Relaxed structures: Ti5Co3

In Ti5Co3, one Ti atom in 20 (site 1 of 3) was replaced by Mo, Hf or Ta. All runs used one cell of 32 atoms, in which the atoms and the lattice relaxed.

Mo substituting for Ti (site 1 of 3) in Ti5Co3 (P4/mmm), 1 in 20, spin-polarized, relaxed in r2SCAN:
{"group": "I4/mmm", "cell": {"a": 5.991, "c": 25.333}, "sites": [["Co", "4d", 0, 0.5, 0.25], ["Co", "4e", 0, 0, 0.2502], ["Co", "16m", 0.2482, 0.2482, 0.4411], ["Mo", "2a", 0, 0, 0], ["Ti", "2b", 0, 0, 0.5], ["Ti", "4c", 0, 0.5, 0], ["Ti", "4e", 0, 0, 0.1175], ["Ti", "4e", 0, 0, 0.3811], ["Ti", "8g", 0, 0.5, 0.1185], ["Ti", "16m", 0.2495, 0.2495, 0.1911]]}

Mo substituting for Ti (site 1 of 3) in Ti5Co3 (P4/mmm), 1 in 20, spin-polarized, relaxed in PBEsol:
{"group": "I4/mmm", "cell": {"a": 5.922, "c": 24.707}, "sites": [["Co", "4d", 0, 0.5, 0.25], ["Co", "4e", 0, 0, 0.2501], ["Co", "16m", 0.2465, 0.2465, 0.4425], ["Mo", "2a", 0, 0, 0], ["Ti", "2b", 0, 0, 0.5], ["Ti", "4c", 0, 0.5, 0], ["Ti", "4e", 0, 0, 0.1173], ["Ti", "4e", 0, 0, 0.3806], ["Ti", "8g", 0, 0.5, 0.1185], ["Ti", "16m", 0.2492, 0.2492, 0.1906]]}

Hf substituting for Ti (site 1 of 3) in Ti5Co3 (P4/mmm), 1 in 20, spin-polarized, relaxed in r2SCAN:
{"group": "I4/mmm", "cell": {"a": 6.013, "c": 25.426}, "sites": [["Co", "4d", 0, 0.5, 0.25], ["Co", "4e", 0, 0, 0.2499], ["Co", "16m", 0.2454, 0.2454, 0.4402], ["Hf", "2a", 0, 0, 0], ["Ti", "2b", 0, 0, 0.5], ["Ti", "4c", 0, 0.5, 0], ["Ti", "4e", 0, 0, 0.1197], ["Ti", "4e", 0, 0, 0.3806], ["Ti", "8g", 0, 0.5, 0.1191], ["Ti", "16m", 0.2498, 0.2498, 0.1914]]}

Hf substituting for Ti (site 1 of 3) in Ti5Co3 (P4/mmm), 1 in 20, spin-polarized, relaxed in PBEsol:
{"group": "I4/mmm", "cell": {"a": 5.95, "c": 24.673}, "sites": [["Co", "4d", 0, 0.5, 0.25], ["Co", "4e", 0, 0, 0.25], ["Co", "16m", 0.2434, 0.2434, 0.4418], ["Hf", "2a", 0, 0, 0], ["Ti", "2b", 0, 0, 0.5], ["Ti", "4c", 0, 0.5, 0], ["Ti", "4e", 0, 0, 0.1194], ["Ti", "4e", 0, 0, 0.3808], ["Ti", "8g", 0, 0.5, 0.1187], ["Ti", "16m", 0.2498, 0.2498, 0.1907]]}

Ta substituting for Ti (site 1 of 3) in Ti5Co3 (P4/mmm), 1 in 20, spin-polarized, relaxed in r2SCAN:
{"group": "I4/mmm", "cell": {"a": 5.995, "c": 25.403}, "sites": [["Co", "4d", 0, 0.5, 0.25], ["Co", "4e", 0, 0, 0.25], ["Co", "16m", 0.2492, 0.2492, 0.4413], ["Ta", "2a", 0, 0, 0], ["Ti", "2b", 0, 0, 0.5], ["Ti", "4c", 0, 0.5, 0], ["Ti", "4e", 0, 0, 0.1193], ["Ti", "4e", 0, 0, 0.381], ["Ti", "8g", 0, 0.5, 0.1189], ["Ti", "16m", 0.25, 0.25, 0.1912]]}

Ta substituting for Ti (site 1 of 3) in Ti5Co3 (P4/mmm), 1 in 20, spin-polarized, relaxed in PBEsol:
{"group": "I4/mmm", "cell": {"a": 5.936, "c": 24.675}, "sites": [["Co", "4d", 0, 0.5, 0.25], ["Co", "4e", 0, 0, 0.2499], ["Co", "16m", 0.2478, 0.2478, 0.4429], ["Ta", "2a", 0, 0, 0], ["Ti", "2b", 0, 0, 0.5], ["Ti", "4c", 0, 0.5, 0], ["Ti", "4e", 0, 0, 0.119], ["Ti", "4e", 0, 0, 0.3812], ["Ti", "8g", 0, 0.5, 0.1186], ["Ti", "16m", 0.2499, 0.2499, 0.1906]]}
